Relaxed structures: V8W5

One point defect at a time was put into V8W5: V vacancy (14-fold site); W vacancy (6-fold site); W vacancy (15-fold site). The perfect cell has 52 atoms. Its lattice was held, and the atoms relaxed.

V8W5 (R-3m), relaxed in r2SCAN:
{"group": "R-3m", "cell": {"a": 4.938, "c": 26.632}, "sites": [["V", "6c", 0, 0, 0.4565], ["V", "18h", 0.0053, 0.5027, 0.4109], ["W", "3a", 0, 0, 0], ["W", "6c", 0, 0, 0.1677], ["W", "6c", 0, 0, 0.3527]]}

V8W5 (R-3m), relaxed in PBEsol:
{"group": "R-3m", "cell": {"a": 4.904, "c": 26.533}, "sites": [["V", "6c", 0, 0, 0.4568], ["V", "18h", 0.0055, 0.5028, 0.411], ["W", "3a", 0, 0, 0], ["W", "6c", 0, 0, 0.1678], ["W", "6c", 0, 0, 0.3528]]}

A neutral V vacancy (14-fold site) in V8W5 (R-3m), 52-atom cell, relaxed in r2SCAN:
{"group": "R3m", "cell": {"a": 9.877, "c": 26.632}, "sites": [["V", "3a", 0, 0, 0.4991], ["V", "9b", 0.0004, 0.5002, 0.4551], ["V", "9b", 0.083, 0.1661, 0.2555], ["V", "9b", 0.086, 0.172, 0.0763], ["V", "9b", 0.1661, 0.083, 0.7428], ["V", "9b", 0.1669, 0.3337, 0.8766], ["V", "9b", 0.172, 0.086, 0.922], ["V", "18c", 0.0018, 0.2468, 0.5865], ["V", "18c", 0.0884, 0.4199, 0.0784], ["W", "3a", 0, 0, 0.1669], ["W", "3a", 0, 0, 0.3514], ["W", "3a", 0, 0, 0.6469], ["W", "3a", 0, 0, 0.8314], ["W", "3a", 0, 0, 0.9992], ["W", "9b", 0.0005, 0.5002, 0.6463], ["W", "9b", 0.0075, 0.5037, 0.8314], ["W", "9b", 0.1667, 0.3333, 0.3325], ["W", "9b", 0.1669, 0.3338, 0.6854], ["W", "9b", 0.1704, 0.3408, 0.5003]]}

A neutral V vacancy (14-fold site) in V8W5 (R-3m), 52-atom cell, relaxed in PBEsol:
{"group": "R3m", "cell": {"a": 9.808, "c": 26.533}, "sites": [["V", "3a", 0, 0, 0.5008], ["V", "9b", 0.0005, 0.5002, 0.4572], ["V", "9b", 0.0829, 0.1659, 0.2572], ["V", "9b", 0.086, 0.172, 0.0781], ["V", "9b", 0.1659, 0.0829, 0.7445], ["V", "9b", 0.1669, 0.3338, 0.8779], ["V", "9b", 0.172, 0.086, 0.9236], ["V", "18c", 0.0018, 0.2467, 0.5882], ["V", "18c", 0.0885, 0.42, 0.0802], ["W", "3a", 0, 0, 0.0008], ["W", "3a", 0, 0, 0.1686], ["W", "3a", 0, 0, 0.3534], ["W", "3a", 0, 0, 0.6484], ["W", "3a", 0, 0, 0.8331], ["W", "9b", 0, 0.5, 0.0008], ["W", "9b", 0.0005, 0.5002, 0.6481], ["W", "9b", 0.0073, 0.5037, 0.8331], ["W", "9b", 0.1669, 0.3338, 0.687], ["W", "9b", 0.1703, 0.3406, 0.5019]]}

A neutral W vacancy (6-fold site) in V8W5 (R-3m), 52-atom cell, relaxed in r2SCAN:
{"group": "R-3m", "cell": {"a": 9.877, "c": 26.632}, "sites": [["V", "6c", 0, 0, 0.4568], ["V", "18h", 0.0086, 0.5043, 0.5442], ["V", "18h", 0.0818, 0.1636, 0.2541], ["V", "18h", 0.0823, 0.1646, 0.0676], ["V", "36i", 0.0035, 0.2533, 0.5886], ["W", "6c", 0, 0, 0.1608], ["W", "6c", 0, 0, 0.3529], ["W", "9e", 0, 0.5, 0], ["W", "18h", 0.0027, 0.5014, 0.8312], ["W", "18h", 0.0083, 0.5042, 0.3528]]}

A neutral W vacancy (6-fold site) in V8W5 (R-3m), 52-atom cell, relaxed in PBEsol:
{"group": "R-3m", "cell": {"a": 9.808, "c": 26.533}, "sites": [["V", "6c", 0, 0, 0.4569], ["V", "18h", 0.0091, 0.5045, 0.544], ["V", "18h", 0.0818, 0.1635, 0.2539], ["V", "18h", 0.0822, 0.1644, 0.0679], ["V", "36i", 0.0037, 0.2535, 0.5886], ["W", "6c", 0, 0, 0.161], ["W", "6c", 0, 0, 0.3529], ["W", "9e", 0, 0.5, 0], ["W", "18h", 0.0025, 0.5012, 0.8312], ["W", "18h", 0.0082, 0.5041, 0.3528]]}

A neutral W vacancy (15-fold site) in V8W5 (R-3m), 52-atom cell, relaxed in r2SCAN:
{"group": "R3m", "cell": {"a": 9.877, "c": 26.632}, "sites": [["V", "3a", 0, 0, 0.4576], ["V", "3a", 0, 0, 0.5442], ["V", "9b", 0.0824, 0.1649, 0.2564], ["V", "9b", 0.0851, 0.1701, 0.0768], ["V", "9b", 0.1617, 0.0808, 0.7439], ["V", "9b", 0.1667, 0.0834, 0.92], ["V", "9b", 0.1729, 0.3457, 0.7899], ["V", "9b", 0.1734, 0.3468, 0.8766], ["V", "18c", 0.0043, 0.2532, 0.5894], ["V", "18c", 0.0833, 0.4155, 0.0782], ["W", "3a", 0, 0, 0.1672], ["W", "3a", 0, 0, 0.3531], ["W", "3a", 0, 0, 0.6479], ["W", "3a", 0, 0, 0.9981], ["W", "9b", 0.1672, 0.3344, 0.3337], ["W", "9b", 0.1675, 0.3349, 0.9811], ["W", "9b", 0.1677, 0.3354, 0.1661], ["W", "9b", 0.1677, 0.3354, 0.6856], ["W", "9b", 0.1707, 0.3415, 0.501]]}

A neutral W vacancy (15-fold site) in V8W5 (R-3m), 52-atom cell, relaxed in PBEsol:
{"group": "R3m", "cell": {"a": 9.808, "c": 26.533}, "sites": [["V", "3a", 0, 0, 0.4559], ["V", "3a", 0, 0, 0.5423], ["V", "9b", 0.0122, 0.5061, 0.5432], ["V", "9b", 0.0131, 0.5065, 0.457], ["V", "9b", 0.0809, 0.1619, 0.2558], ["V", "9b", 0.0836, 0.1671, 0.0801], ["V", "9b", 0.1648, 0.0824, 0.7438], ["V", "9b", 0.1702, 0.0851, 0.9232], ["V", "18c", 0.0012, 0.2512, 0.5884], ["V", "18c", 0.0845, 0.4134, 0.0773], ["W", "3a", 0, 0, 0.0018], ["W", "3a", 0, 0, 0.3519], ["W", "3a", 0, 0, 0.647], ["W", "3a", 0, 0, 0.8327], ["W", "9b", 0.0012, 0.5006, 0.9997], ["W", "9b", 0.0015, 0.5007, 0.3523], ["W", "9b", 0.0021, 0.501, 0.1673], ["W", "9b", 0.0021, 0.5011, 0.6477], ["W", "9b", 0.0077, 0.5039, 0.8323]]}
